Relaxed structures: InBN2

In InBN2, every B atom was replaced by Al, P or Ga. Each began in the structure of InBN2, and the atoms and the lattice relaxed within its symmetry.

InPN2 (P3m1), unstable to distortion according to a learned potential, relaxed in PBE (VASP):
{"group": "P3m1", "cell": {"a": 3.593, "c": 5.003}, "sites": [["In", "1b", "1/3", "2/3", 0.0076], ["N", "1a", 0, 0, 0.166], ["N", "1b", "1/3", "2/3", 0.5676], ["P", "1a", 0, 0, 0.5088]]}

InPN2 (P3m1), held on the lattice of InBN2, relaxed in PBE (VASP):
{"group": "P3m1", "cell": {"a": 3.082, "c": 5.222}, "sites": [["In", "1b", "1/3", "2/3", 0.9809], ["N", "1a", 0, 0, 0.1976], ["N", "1b", "1/3", "2/3", 0.5642], ["P", "1a", 0, 0, 0.5073]]}
